Computed properties of Zr2MoWGe4Si4 (Pmm2)

Zr2MoWGe4Si4 was modelled from VWGe2Si2 (Amm2; itself made from WSi2 by substitution) by replacing V by Zr, then making a 1 + 1 superlattice of W and Mo (010) planes ({110} on the underlying tetragonal axes).

Method
Structure relaxed by r2SCAN in our DFT code. Also run on that structure: PBE+SOC (GPAW). Relaxed separately: PBE (our DFT code).

Computing times, on virtual CPUs of a shared Intel Xeon (Granite Rapids) server
Method | k-points | One run
r2SCAN (our DFT code) | 7×7×4 | 2.2 min on 2 CPUs
r2SCAN (VASP) | 7×7×4 | not given
PBE (our DFT code) | 7×7×4 | 2.9 min on 1 CPU
PBE+SOC (GPAW) | 7×7×4 | not given
r2SCAN+SOC (our DFT code) | 7×7×4 | 14 min on 2 CPUs
One run is the wall time to compute the 12-atom cell from scratch, at fixed geometry with those k-points, plus any analysis of its bands, orbitals and charges, which differs between methods.

The density of states is a broadened average over interpolated bands, and can be 20% or more from the value at the Fermi level itself.

Structure
data_Zr2MoWGe4Si4
_symmetry_space_group_name_H-M 'Pmm2'
_symmetry_Int_Tables_number 25
_cell_length_a 4.72
_cell_length_b 4.744
_cell_length_c 8.396
_cell_angle_alpha 90
_cell_angle_beta 90
_cell_angle_gamma 90
loop_
_atom_site_label
_atom_site_fract_x
_atom_site_fract_y
_atom_site_fract_z
Si1 0 0 0.6657
Si2 0 0.5 0.1656
Si3 0.5 0 0.166
Si4 0.5 0.5 0.6669
Zr1 0 0 0.0013
Zr2 0 0.5 0.5013
Ge1 0 0 0.3307
Ge2 0 0.5 0.8306
Ge3 0.5 0 0.8319
Ge4 0.5 0.5 0.3325
Mo1 0.5 0 0.5037
W1 0.5 0.5 0.0039

Properties
Property | Method and value
Formation energy (eV/atom) | r2SCAN gives −0.185, PBE gives −0.242
Volume per atom (Å³) | r2SCAN gives 15.67, PBE gives 15.92
Density of states within 0.4 eV of E_F (states/eV per atom) | r2SCAN gives 0.35, PBE gives 0.39, PBE+SOC gives 0.39

It has no band gap in r2SCAN.

Stability
At 0 K, the machine-learned potential PET-OMAD-S finds no imaginary vibration in a supercell of 48 atoms.